Relaxed structures: ZrSiO4

Biaxial strain was applied to ZrSiO4 in the (110) plane. Positive strain is tensile. The atoms and the rest of the lattice relaxed, so that the only stress is the imposed one.

ZrSiO4 (I41/amd), relaxed in r2SCAN-L (VASP):
{"group": "I4_1/amd", "origin": 2, "cell": {"a": 6.628, "c": 6.002}, "sites": [["O", "16h", 0, 0.066, 0.1955], ["Si", "4b", 0, 0.25, 0.375], ["Zr", "4a", 0, 0.25, 0.875]]}

ZrSiO4 (I41/amd), -1% biaxial strain in the (110) plane, relaxed in r2SCAN (VASP):
{"group": "Fddd", "origin": 2, "cell": {"a": 5.936, "b": 9.273, "c": 9.479}, "sites": [["O", "32h", 0.0544, 0.2824, 0.4667], ["Si", "8a", 0.125, 0.125, 0.125], ["Zr", "8b", 0.125, 0.125, 0.625]]}

ZrSiO4 (I41/amd), -1% biaxial strain in the (110) plane, relaxed in r2SCAN-L (VASP):
{"group": "Fddd", "origin": 2, "cell": {"a": 5.942, "b": 9.279, "c": 9.485}, "sites": [["O", "32h", 0.0548, 0.2825, 0.4666], ["Si", "8a", 0.125, 0.125, 0.125], ["Zr", "8b", 0.125, 0.125, 0.625]]}

ZrSiO4 (I41/amd), +1% biaxial strain in the (110) plane, relaxed in r2SCAN (VASP):
{"group": "Fddd", "origin": 2, "cell": {"a": 6.056, "b": 9.256, "c": 9.461}, "sites": [["O", "32h", 0.0537, 0.2826, 0.9667], ["Si", "8b", 0.125, 0.125, 0.625], ["Zr", "8a", 0.125, 0.125, 0.125]]}

ZrSiO4 (I41/amd), +1% biaxial strain in the (110) plane, relaxed in r2SCAN-L (VASP):
{"group": "Fddd", "origin": 2, "cell": {"a": 6.062, "b": 9.26, "c": 9.467}, "sites": [["O", "32h", 0.0541, 0.2827, 0.9667], ["Si", "8b", 0.125, 0.125, 0.625], ["Zr", "8a", 0.125, 0.125, 0.125]]}

ZrSiO4 (I41/amd), +2% biaxial strain in the (110) plane, relaxed in r2SCAN (VASP):
{"group": "Fddd", "origin": 2, "cell": {"a": 6.116, "b": 9.146, "c": 9.554}, "sites": [["O", "32h", 0.0532, 0.2823, 0.9665], ["Si", "8b", 0.125, 0.125, 0.625], ["Zr", "8a", 0.125, 0.125, 0.125]]}

ZrSiO4 (I41/amd), +2% biaxial strain in the (110) plane, relaxed in r2SCAN-L (VASP):
{"group": "Fddd", "origin": 2, "cell": {"a": 6.122, "b": 9.15, "c": 9.56}, "sites": [["O", "32h", 0.0536, 0.2824, 0.9665], ["Si", "8b", 0.125, 0.125, 0.625], ["Zr", "8a", 0.125, 0.125, 0.125]]}

ZrSiO4 (I41/amd), +2% biaxial strain in the (110) plane, other dimensions held, relaxed in r2SCAN (VASP):
{"group": "Fddd", "origin": 2, "cell": {"a": 6.116, "b": 9.367, "c": 9.554}, "sites": [["O", "32h", 0.0539, 0.2832, 0.9662], ["Si", "8b", 0.125, 0.125, 0.625], ["Zr", "8a", 0.125, 0.125, 0.125]]}

ZrSiO4 (I41/amd), +2% biaxial strain in the (110) plane, other dimensions held, relaxed in r2SCAN-L (VASP):
{"group": "Fddd", "origin": 2, "cell": {"a": 6.122, "b": 9.373, "c": 9.56}, "sites": [["O", "32h", 0.0543, 0.2833, 0.9662], ["Si", "8b", 0.125, 0.125, 0.625], ["Zr", "8a", 0.125, 0.125, 0.125]]}
